Relaxed structures: Si3C2Ge

In Si3C2Ge, every Si atom was replaced by Sn or Pb. Each began in the structure of Si3C2Ge, and the atoms and the lattice relaxed within its symmetry.

Si3C2Ge (P3m1), unstable to distortion according to a learned potential, relaxed in PBEsol:
{"group": "P3m1", "cell": {"a": 3.063, "c": 19.194}, "sites": [["C", "1a", 0, 0, 0.0182], ["C", "1b", "1/3", "2/3", 0.1496], ["C", "1c", "2/3", "1/3", 0.2803], ["C", "1c", "2/3", "1/3", 0.8867], ["Ge", "1a", 0, 0, 0.4805], ["Ge", "1b", "1/3", "2/3", 0.7263], ["Si", "1a", 0, 0, 0.1167], ["Si", "1a", 0, 0, 0.6245], ["Si", "1b", "1/3", "2/3", 0.2479], ["Si", "1b", "1/3", "2/3", 0.8547], ["Si", "1c", "2/3", "1/3", 0.379], ["Si", "1c", "2/3", "1/3", 0.9856]]}

Sn3C2Ge (P3m1), unstable to distortion according to a learned potential, relaxed in PBEsol:
{"group": "P3m1", "cell": {"a": 3.551, "c": 21.476}, "sites": [["C", "1a", 0, 0, 0.0169], ["C", "1b", "1/3", "2/3", 0.1525], ["C", "1c", "2/3", "1/3", 0.288], ["C", "1c", "2/3", "1/3", 0.8813], ["Ge", "1a", 0, 0, 0.474], ["Ge", "1b", "1/3", "2/3", 0.72], ["Sn", "1a", 0, 0, 0.1182], ["Sn", "1a", 0, 0, 0.627], ["Sn", "1b", "1/3", "2/3", 0.2539], ["Sn", "1b", "1/3", "2/3", 0.8459], ["Sn", "1c", "2/3", "1/3", 0.3897], ["Sn", "1c", "2/3", "1/3", 0.9826]]}

Pb3C2Ge (P3m1), unstable to distortion according to a learned potential, relaxed in PBEsol:
{"group": "P3m1", "cell": {"a": 3.706, "c": 22.232}, "sites": [["C", "1a", 0, 0, 0.0157], ["C", "1b", "1/3", "2/3", 0.1532], ["C", "1c", "2/3", "1/3", 0.2915], ["C", "1c", "2/3", "1/3", 0.8782], ["Ge", "1a", 0, 0, 0.4794], ["Ge", "1b", "1/3", "2/3", 0.716], ["Pb", "1a", 0, 0, 0.1182], ["Pb", "1a", 0, 0, 0.6255], ["Pb", "1b", "1/3", "2/3", 0.2559], ["Pb", "1b", "1/3", "2/3", 0.8418], ["Pb", "1c", "2/3", "1/3", 0.394], ["Pb", "1c", "2/3", "1/3", 0.9806]]}
